Relaxed structures: Fe3O4

A uniaxial stress strained Fe3O4 along [001]. Positive strain is tensile. The atoms and the rest of the lattice relaxed, so that the only stress is the imposed one.

Fe3O4 (Fd-3m), -2% uniaxial strain along [001], spin-polarized, relaxed in PBEsol (VASP):
{"group": "I4_1/amd", "origin": 2, "cell": {"a": 5.89, "c": 8.101}, "sites": [["Fe", "4a", 0, 0.25, 0.875], ["Fe", "8d", 0, 0, 0.5], ["O", "16h", 0, 0.0114, 0.2522]]}

Fe3O4 (Fd-3m), -1% uniaxial strain along [001], spin-polarized, relaxed in PBEsol (VASP):
{"group": "I4_1/amd", "origin": 2, "cell": {"a": 5.868, "c": 8.184}, "sites": [["Fe", "4a", 0, 0.25, 0.875], ["Fe", "8d", 0, 0, 0.5], ["O", "16h", 0, 0.0102, 0.2534]]}

Fe3O4 (Fd-3m), +1% uniaxial strain along [001], spin-polarized, relaxed in PBEsol (VASP):
{"group": "I4_1/amd", "origin": 2, "cell": {"a": 5.824, "c": 8.349}, "sites": [["Fe", "4a", 0, 0.25, 0.875], ["Fe", "8d", 0, 0, 0.5], ["O", "16h", 0, 0.0081, 0.2556]]}

Fe3O4 (Fd-3m), +2% uniaxial strain along [001], spin-polarized, relaxed in PBEsol (VASP):
{"group": "I4_1/amd", "origin": 2, "cell": {"a": 5.803, "c": 8.432}, "sites": [["Fe", "4a", 0, 0.25, 0.875], ["Fe", "8d", 0, 0, 0.5], ["O", "16h", 0, 0.0073, 0.2564]]}

Fe3O4 (Fd-3m), +2% uniaxial strain along [001], other dimensions held, spin-polarized, relaxed in PBEsol (VASP):
{"group": "I4_1/amd", "origin": 2, "cell": {"a": 5.845, "c": 8.432}, "sites": [["Fe", "4a", 0, 0.25, 0.875], ["Fe", "8d", 0, 0, 0.5], ["O", "16h", 0, 0.0081, 0.2557]]}
